In2ZrSnF10 (C2/m)

This crystal was built from InTiF5 (Imm2) by replacing 50% of the Ti by Zr in an ordered pattern, then replacing Ti by Sn.

We optimised the atoms and lattice with plane-wave PBEsol in GPAW, keeping the symmetry. We then ran the hybrid HSE06 (VASP) and r2SCAN (VASP) on the result.

Computing times, on virtual CPUs of a shared AMD EPYC server
Method | k-points | One run
PBEsol (GPAW) | 4×4×3 | 4.5 min on 4 CPUs
r2SCAN (VASP) | 4×4×3 | not given
LMBJ (VASP) | 4×4×3 | not given
Hartree-Fock (VASP) | 2×2×2 | not given
HSE06 (VASP) | 2×2×2 | not given
One run is the wall time to compute the 14-atom cell from scratch, at fixed geometry with those k-points, plus any analysis of its bands, orbitals and charges, which differs between methods.

The crystal is monoclinic (C2/m). Its primitive cell in POSCAR format:
In2ZrSnF10
1.0
-3.8238 4.5577 2.1089
3.8238 4.5577 2.1089
0 -0.0612 -8.2813
F Zr Sn In
10 1 1 2
Direct
0.489 0.489 0.9967
0.511 0.511 0.5076
0.7569 0.2432 0.7522
0.7604 0.2396 0.2521
0.2396 0.7604 0.2521
0.2432 0.7569 0.7522
0.2865 0.2865 0.6308
0.2835 0.2835 0.1518
0.7135 0.7135 0.8736
0.7165 0.7165 0.3527
0.5 0.5 0.2522
0.5 0.5 0.7522
0.9991 0.9991 0.0021
0.0009 0.0009 0.5021

Zr has 6 F at 1.97 to 2.07 Å; In has 6 F at 2.58 to 2.79 Å; Sn has 6 F at 1.94 to 2.07 Å.

Property | Method and value
Band gap (eV) | PBEsol gives 2.46, HSE06 gives 3.45, r2SCAN gives 2.82
Formation energy (eV/atom) | PBEsol gives −2.676
Volume per atom (Å³) | PBEsol gives 20.55
Harmonic-mean electron mass (m_e) | PBEsol gives 0.948

In PBEsol the gap is nearly direct; the valence edge is mainly In s and F p; the conduction edge is mainly Sn s and F p. Hartree-Fock typically makes a semiconductor's gap 5.9 eV too wide. Hartree-Fock in the program VASP disagrees on the band gap, giving 9.15 eV. The machine-learned potential SevenNet-l3i5 has no result, as it relaxes the parent to another structure.